Trigonal CoAgAs2 from first principles

The starting structure is that of NiAs (P6_3/mmc), with Ni replaced by equal parts of Co and Ag in one ordered arrangement.

How was it computed?
VASP relaxed the cell in PBE, with PBE PAW potentials (Co, As, Ag), a 450 eV cutoff, Gaussian smearing of 0.1 eV. A copy was also relaxed with the machine-learned potential SevenNet-l3i5.

Computing times, on virtual CPUs of a shared server
Method | k-points | One run
PBE (VASP) | 11×11×7 | 35 s on 1 CPU
SevenNet-l3i5 | n/a | under 1 s on 1 CPU
One run is the wall time to compute the 4-atom cell from scratch, at fixed geometry with those k-points, plus any analysis of its bands, orbitals and charges, which differs between methods.

The density of states is a broadened average over interpolated bands, and can be 20% or more from the value at the Fermi level itself. PBE: This metal's shear constants change too much with the k-mesh or smearing to give. The properties listed below are for a state with no moment on Co. The Fermi velocity is from interpolated bands, which at times puts it 10 to 20% too low.

Where are the atoms?
data_CoAgAs2
_symmetry_space_group_name_H-M 'P-3m1'
_symmetry_Int_Tables_number 164
_cell_length_a 3.795
_cell_length_b 3.795
_cell_length_c 5.512
_cell_angle_alpha 90
_cell_angle_beta 90
_cell_angle_gamma 120
loop_
_atom_site_label
_atom_site_fract_x
_atom_site_fract_y
_atom_site_fract_z
Co1 0 0 0
As1 0.3333 0.6667 0.1793
Ag1 0 0 0.5

What does the calculation predict?
Formation energy (eV/atom): PBE gives −0.052, SevenNet-l3i5 gives −0.115
Volume per atom (Å³): PBE gives 17.19, SevenNet-l3i5 gives 17.31
Bulk modulus (GPa): PBE gives 96, SevenNet-l3i5 gives 99
Density of states at E_F (states/eV per atom): PBE gives 0.68
Highest phonon at Γ (cm⁻¹): PBE gives 221, SevenNet-l3i5 gives 243
Mean Fermi velocity (10⁵ m/s): PBE gives 3.9

It has no band gap in PBE, and the states at the Fermi level are mainly Co d.

What is known of its stability?
At 0 K, PBE finds no imaginary vibration at the zone centre, though SevenNet-l3i5 finds it unstable, with imaginary vibration in a supercell of 32 atoms (down to 29i cm⁻¹).